Relaxed structures from a DFT study of interstitial Mg in HfSiO4 (I41/amd)

They can include metastable forms and reference structures, such as a clean host or a free molecule. Learned potentials proposed many of the starting structures, and made any amorphous part.

A periodic cell (Hf16MgO64Si16, charge -4, net moment 2 μB), relaxed in DD-RSH-CAM:
97
Lattice="6.5812 -6.5812 5.9708 6.5812 6.5812 5.9708 -6.5812 -6.5812 5.9708" pbc="T T T"
O -1.097 -1.982 2.583
O 1.252 -1.721 2.575
Si 0.201 -2.788 3.246
Hf 3.223 1.613 3.707
O 3.24 -2.886 4.136
O 3.259 -0.471 4.089
O 0.056 -2.946 4.848
O 0.007 -0.372 5.019
Hf -0.017 -5.122 5.199
Si 3.269 -1.656 5.178
O 2.062 -4.953 5.611
O 4.452 -4.983 5.615
O -4.5 -4.927 5.642
O -2.094 -4.942 5.646
O 2.118 1.605 5.631
O 4.493 1.584 5.566
O 4.493 -1.61 6.221
O 2.099 -1.641 6.27
Hf 0.01 -1.604 6.621
Hf 6.598 4.961 6.585
Si -3.307 -4.946 6.706
Si 3.257 -4.923 6.697
Si 3.337 1.615 6.68
Hf 6.549 -1.556 6.754
O 6.547 2.831 6.874
O -0.012 -6.143 7.106
O 6.574 -6.141 7.114
O 0 -3.736 7.118
O 6.51 -3.727 7.079
O 6.61 0.507 7.13
O 3.315 -3.636 7.667
O -3.302 -6.169 7.752
O 3.17 -6.067 7.791
O -3.33 -3.752 7.788
O 3.265 0.422 7.758
O 3.354 2.794 7.759
Hf -3.29 -8.254 8.164
Hf 3.295 -8.232 8.166
Si 0.011 -4.918 8.201
Hf 3.298 -1.607 8.158
Si 6.658 1.783 8.238
Si 6.299 -4.819 8.321
O 5.347 -1.46 8.545
O 7.724 -1.802 8.623
O -1.242 -1.638 8.598
O 1.207 -1.59 8.567
O -1.249 -8.232 8.655
O 1.167 -8.148 8.651
O -1.25 -4.957 9.219
O 7.705 -4.982 9.262
O 1.192 -4.922 9.277
O 7.847 1.214 9.301
O 5.351 1.489 9.279
Mg 5.521 -6.944 9.484
Hf 3.755 -4.793 9.516
O 5.69 -3.611 9.483
Si -0.004 -1.608 9.616
Si -0.028 -8.217 9.709
Si 6.468 -1.97 9.704
Hf 3.317 1.648 9.673
Hf 9.848 1.585 9.692
O 3.279 -2.784 10.044
O 3.25 -9.442 10.127
O 3.564 -7.026 10.143
O 9.855 -2.879 10.121
O 9.894 -0.487 10.068
O 3.279 -0.399 10.126
O 0.021 -2.81 10.668
O 0.011 -0.412 10.71
O -0.005 -9.425 10.769
O -0.033 -7.024 10.789
O 6.412 -0.615 10.763
O 7.045 -2.793 11.043
Hf 0.062 -4.934 11.137
Si 3.306 -8.238 11.19
Hf 6.61 -4.878 11.243
Si 9.883 -1.656 11.173
Si 3.315 -1.63 11.155
Hf -0.01 -11.496 11.268
O 4.53 -4.805 11.645
O 2.062 -4.982 11.655
O 2.079 -8.172 12.241
O 2.104 -1.639 12.207
O 11.127 -1.639 12.178
O 4.478 -8.329 12.282
O 4.497 -1.718 12.256
O 8.741 -1.512 12.293
Si 3.282 -4.951 12.653
Hf 6.646 -1.648 12.699
O 6.578 -6.122 13.218
O 6.576 -3.695 13.217
O 3.379 -6.177 13.712
O 3.23 -3.776 13.779
Hf 3.25 -8.248 14.167
Si 6.582 -4.918 14.251
O 5.367 -4.916 15.304
O 7.801 -4.906 15.295

A periodic cell (Hf16MgO64Si16, charge +1, net moment 1 μB), relaxed in DD-RSH-CAM:
97
Lattice="6.5812 -6.5812 5.9708 6.5812 6.5812 5.9708 -6.5812 -6.5812 5.9708" pbc="T T T"
O 1.213 -1.735 2.645
O -1.214 -1.761 2.68
Si 0.054 -1.749 3.735
Hf 3.304 1.649 3.738
O 3.272 -2.858 4.168
O 3.264 -0.448 4.151
O -0.146 -0.369 4.569
O 0.043 -2.847 4.875
Hf -0.004 -4.948 5.245
Si 3.265 -1.647 5.234
O -2.097 -4.923 5.646
O 4.513 -4.911 5.646
O 4.489 1.628 5.649
O -4.527 -4.969 5.662
O 2.088 -4.994 5.67
O 2.072 1.623 5.65
O 4.473 -1.653 6.306
O 2.041 -1.607 6.289
Si -3.304 -4.931 6.72
Si 3.31 -4.949 6.726
Hf 6.573 -1.605 6.702
Si 3.282 1.597 6.71
Hf 6.585 4.903 6.707
Hf -0.018 -1.666 6.779
O 6.676 -3.693 7.047
O -0.04 -6.138 7.127
O 6.573 0.452 7.143
O 6.562 2.855 7.133
O -0.019 -3.731 7.161
O 6.459 -6.157 7.37
O 3.439 -6.186 7.785
O -3.309 -6.132 7.801
O -3.296 -3.711 7.775
O 3.225 -3.728 7.778
O 3.292 0.417 7.797
O 3.259 2.806 7.781
Hf 3.152 -8.359 8.172
Hf -3.292 -8.223 8.219
Si -0.053 -4.947 8.218
Si 6.694 -4.779 8.203
Hf 3.289 -1.643 8.218
Si 6.577 1.656 8.218
O -1.229 -8.208 8.623
O 1.16 -8.213 8.615
O -1.208 -1.624 8.645
O 1.19 -1.619 8.646
O 5.381 -1.635 8.613
O 7.783 -1.64 8.628
Mg 5.014 -6.498 9.048
O 1.111 -4.998 9.307
O -1.255 -4.93 9.284
O 7.854 -4.83 9.292
O 5.474 -4.662 9.271
O 5.374 1.674 9.294
O 7.779 1.664 9.297
Si -0.04 -8.209 9.7
Si -0.009 -1.622 9.728
Si 6.575 -1.621 9.696
Hf 3.288 1.631 9.711
Hf 9.865 1.647 9.711
Hf 3.154 -4.774 9.764
O 3.227 -9.476 10.128
O 3.348 -7.095 10.063
O 9.871 -2.847 10.123
O 3.311 -2.724 10.118
O 3.284 -0.375 10.139
O 9.872 -0.438 10.134
O -0.02 -9.423 10.745
O -0.034 -7.019 10.787
O -0.004 -2.838 10.788
O 6.589 -2.8 10.808
O -0.016 -0.429 10.829
O 6.565 -0.419 10.772
Hf -0.008 -11.481 11.149
Si 3.286 -8.257 11.19
Hf -0.015 -4.934 11.198
Hf 6.591 -4.85 11.209
Si 3.28 -1.567 11.212
Si 9.871 -1.648 11.198
O 4.499 -4.921 11.625
O 2.056 -4.914 11.67
O 2.08 -8.192 12.257
O 4.501 -8.241 12.258
O 8.649 -1.656 12.27
O 11.06 -1.682 12.291
O 2.071 -1.605 12.279
O 4.479 -1.603 12.286
Si 3.298 -4.931 12.704
Hf 6.538 -1.623 12.677
O 6.575 -6.14 13.062
O 6.581 -3.723 13.106
O 3.293 -6.137 13.778
O 3.304 -3.724 13.777
Hf 3.279 -8.222 14.184
Si 6.572 -4.948 14.16
O 5.375 -4.948 15.244
O 7.772 -4.946 15.244

A periodic cell (Hf16MgO64Si16, charge +1, atomic moments summing to 0.8 μB), relaxed in r2SCAN:
97
Lattice="6.5812 -6.5812 5.9708 6.5812 6.5812 5.9708 -6.5812 -6.5812 5.9708" pbc="T T T"
O 1.253 -1.741 2.644
O -1.177 -1.853 2.678
Si 0.086 -1.782 3.741
Hf 3.298 1.653 3.738
O 3.27 -0.43 4.145
O 3.276 -2.87 4.167
O -0.141 -0.378 4.565
O 0.077 -2.874 4.902
Hf -0.007 -4.956 5.25
Si 3.272 -1.642 5.231
O -2.089 -4.911 5.643
O 2.059 1.611 5.642
O 4.495 1.631 5.641
O -4.543 -4.967 5.655
O 2.071 -4.984 5.666
O 4.519 -4.91 5.655
O 4.492 -1.654 6.307
O 2.038 -1.598 6.296
Si -3.309 -4.922 6.719
Si 3.296 -4.931 6.731
Hf 6.574 -1.607 6.701
Si 3.279 1.59 6.711
Hf 6.59 4.888 6.712
Hf -0.012 -1.665 6.777
O 6.66 -3.69 7.047
O -0.032 -6.144 7.13
O 6.563 0.433 7.146
O 6.581 2.846 7.114
O -0.019 -3.713 7.171
O 6.44 -6.185 7.386
O -3.311 -6.135 7.806
O 3.391 -6.148 7.83
O -3.304 -3.695 7.784
O 3.223 -3.701 7.795
O 3.298 0.392 7.796
O 3.264 2.788 7.795
Hf 3.162 -8.358 8.168
Hf -3.284 -8.218 8.213
Si -0.043 -4.94 8.223
Si 6.669 -4.781 8.209
Hf 3.285 -1.633 8.217
Si 6.576 1.65 8.222
O -1.25 -8.209 8.624
O 1.153 -8.191 8.609
O 5.364 -1.659 8.616
O -1.222 -1.616 8.643
O 1.198 -1.609 8.644
O 7.793 -1.642 8.622
Mg 5.039 -6.57 8.965
O 1.152 -4.955 9.312
O -1.25 -4.936 9.298
O 7.836 -4.823 9.306
O 5.407 -4.705 9.273
O 5.364 1.677 9.305
O 7.793 1.659 9.299
Si -0.043 -8.205 9.699
Si -0.012 -1.615 9.732
Si 6.575 -1.632 9.699
Hf 3.286 1.649 9.704
Hf 9.862 1.651 9.708
Hf 3.163 -4.788 9.753
O 3.222 -9.446 10.126
O 3.387 -7.002 10.09
O 9.881 -2.855 10.119
O 3.265 -2.769 10.125
O 3.299 -0.375 10.125
O 9.874 -0.42 10.123
O -0.019 -9.433 10.75
O -0.032 -7.001 10.791
O -0.005 -2.849 10.791
O 6.582 -2.827 10.808
O -0.018 -0.414 10.842
O 6.563 -0.415 10.775
Hf -0.012 -11.48 11.144
Si 3.295 -8.217 11.19
Hf -0.028 -4.936 11.205
Hf 6.59 -4.869 11.209
Si 3.279 -1.573 11.21
Si 9.874 -1.64 11.196
O 2.05 -4.909 11.639
O 4.497 -4.908 11.599
O 2.071 -8.164 12.256
O 4.519 -8.237 12.266
O 8.631 -1.656 12.254
O 11.078 -1.658 12.294
O 2.059 -1.594 12.279
O 4.495 -1.614 12.281
Si 3.293 -4.925 12.696
Hf 6.553 -1.628 12.686
O 6.564 -6.15 13.05
O 6.576 -3.715 13.101
O 3.292 -6.145 13.769
O 3.3 -3.71 13.773
Hf 3.281 -8.216 14.184
Si 6.569 -4.95 14.16
O 7.78 -4.955 15.248
O 5.359 -4.948 15.249

A periodic cell (Hf16MgO64Si16, charge -1, atomic moments summing to 0.6 μB), relaxed in r2SCAN:
97
Lattice="6.5812 -6.5812 5.9708 6.5812 6.5812 5.9708 -6.5812 -6.5812 5.9708" pbc="T T T"
O -1.202 -1.645 2.649
O 1.193 -1.646 2.649
Mg -0.004 -0.024 2.99
Si -0.005 -2.662 3.27
Hf 3.301 1.646 3.74
O 3.266 -2.866 4.136
O 3.263 -0.426 4.133
O -0.004 -2.896 4.881
O -0.004 -0.297 4.931
Hf -0.004 -5.029 5.248
Si 3.285 -1.645 5.206
O 4.49 1.619 5.605
O -2.075 -4.964 5.678
O 2.067 -4.963 5.677
O -4.501 -4.93 5.658
O 4.493 -4.93 5.658
O 2.082 1.686 5.671
O 2.086 -1.655 6.285
O 4.508 -1.612 6.281
Hf 6.578 4.977 6.48
Hf -0.004 -1.599 6.584
Si -3.304 -4.943 6.739
Si 3.296 -4.943 6.739
Hf 6.577 -1.478 6.697
Si 3.311 1.644 6.726
O 6.578 2.866 6.875
O 6.578 -6.248 7.018
O -0.003 -6.158 7.144
O -0.004 -3.714 7.124
O 6.578 -3.627 7.066
O 6.577 0.545 7.146
O -3.319 -6.163 7.811
O 3.31 -6.163 7.811
O -3.317 -3.719 7.806
O 3.308 -3.719 7.806
O 3.255 0.424 7.788
O 3.355 2.856 7.806
Hf -3.304 -8.238 8.201
Hf 3.296 -8.238 8.202
Si -0.004 -4.913 8.198
Hf 3.279 -1.631 8.184
Si 6.577 1.873 8.273
O -1.24 -1.64 8.546
O 1.232 -1.64 8.546
O -1.23 -8.215 8.641
O 1.222 -8.214 8.641
Si 6.577 -4.002 8.622
O 5.341 -1.558 8.628
O 7.813 -1.558 8.628
O -1.232 -4.94 9.263
O 1.224 -4.94 9.263
O 5.374 -4.921 9.281
O 7.78 -4.921 9.281
O 5.319 1.428 9.323
O 7.835 1.429 9.323
Si -0.004 -1.636 9.572
Si -0.004 -8.241 9.713
Hf 3.272 -4.935 9.712
Si 6.577 -1.705 9.705
Hf 3.308 1.616 9.733
Hf 9.847 1.617 9.732
O 3.307 -9.447 10.107
O 3.31 -7.007 10.104
O 3.323 -2.871 10.105
O 9.832 -2.871 10.105
O 3.256 -0.446 10.117
O 9.899 -0.446 10.117
O -0.004 -2.855 10.628
O -0.004 -0.424 10.65
O -0.004 -9.438 10.787
O -0.005 -6.998 10.774
O 6.578 -0.502 10.828
O 6.576 -2.867 10.895
Si 3.288 -8.226 11.176
Hf -0.004 -4.921 11.173
Si 3.307 -1.66 11.185
Si 9.848 -1.66 11.185
Hf -0.004 -11.547 11.311
Hf 6.577 -4.967 11.422
O 2.083 -4.962 11.576
O 4.492 -4.896 11.642
O 2.084 -1.676 12.242
O 11.07 -1.676 12.242
O 2.065 -8.193 12.251
O 4.487 -8.236 12.256
O 4.501 -1.652 12.291
O 8.654 -1.652 12.291
Si 3.262 -4.938 12.696
Hf 6.577 -1.645 12.718
O 6.577 -6.132 13.225
O 6.577 -3.702 13.216
O 3.318 -6.157 13.759
O 3.219 -3.725 13.776
Hf 3.294 -8.213 14.154
Si 6.577 -4.916 14.3
O 5.337 -4.916 15.32
O 7.817 -4.916 15.32
